Relaxed structures: ScGa2In3N6

In ScGa2In3N6, every In atom was replaced by B or Y. Each began in the structure of ScGa2In3N6, and the atoms and the lattice relaxed within its symmetry.

ScGa2Y3N6 (Cm), held on the lattice of ScGa2In3N6, relaxed in PBEsol:
{"group": "Cm", "cell": {"a": 12.539, "b": 3.393, "c": 8.044, "beta": 104.53}, "sites": [["Ga", "2a", 0.0494, 0, 0.5996], ["Ga", "2a", 0.1141, 0, 0.2228], ["N", "2a", 0.0354, 0.5, 0.147], ["N", "2a", 0.0741, 0.5, 0.731], ["N", "2a", 0.1547, 0, 0.4641], ["N", "2a", 0.2505, 0, 0.1434], ["N", "2a", 0.3376, 0.5, 0.8229], ["N", "2a", 0.4087, 0.5, 0.4364], ["Sc", "2a", 0.4085, 0, 0.2929], ["Y", "2a", 0.2137, 0.5, 0.9682], ["Y", "2a", 0.2596, 0.5, 0.5461], ["Y", "2a", 0.4437, 0, 0.8756]]}
